Hexagonal Mn2SbCl from first principles

This crystal was built from Mn2AsCl (P-6m2; itself made from MnTe by substitution) by replacing As by Sb.

Method
We optimised the atoms and lattice with plane-wave PBE, keeping the symmetry. For comparison we relaxed it with the machine-learned potential MACE-MPA-0.

Computing times, on virtual CPUs of a shared Intel Xeon (Granite Rapids) server
Method | k-points | One run
PBE | 11×11×6 | 2.4 min on 1 CPU
HSE06 | 6×6×3 | 1.9 min on 2 CPUs
MACE-MPA-0 | n/a | under 1 s on 1 CPU
One run is the wall time to compute the 4-atom cell from scratch, at fixed geometry with those k-points, plus any analysis of its bands, orbitals and charges, which differs between methods.

A machine-learned potential finds that this structure, once disturbed, distorts and gains at least 116 meV per atom. The formation energy's elemental references include antiferromagnetic fcc Mn. Bulk Mn2SbCl was computed with one antiparallel order, which can lower its symmetry. At its relaxed geometry under PBE, the parallel order ends about 85 meV per magnetic atom higher, and no other order was tried.

Properties
Property | PBE | MACE-MPA-0
Band gap (eV) | 0.49 | n/a
Formation energy (eV/atom) | −0.038 | −0.069
Volume per atom (Å³) | 22.42 | 21.66

In PBE the gap is direct; the valence edge is mainly Mn d; the conduction edge is mainly Mn d.

Stability
At 0 K, MACE-MPA-0 finds it unstable, with imaginary vibration at the zone centre (down to 57i cm⁻¹).

Structure
The crystal is hexagonal (P-6m2). Its primitive cell in extended XYZ format, in Å:
4
Lattice="3.998 0 0 -1.999 3.4624 0 0 0 6.4799" pbc="T T T"
Cl 0 2.308 3.24
Mn 1.999 1.154 5.026
Mn 1.999 1.154 1.454
Sb 0 0 0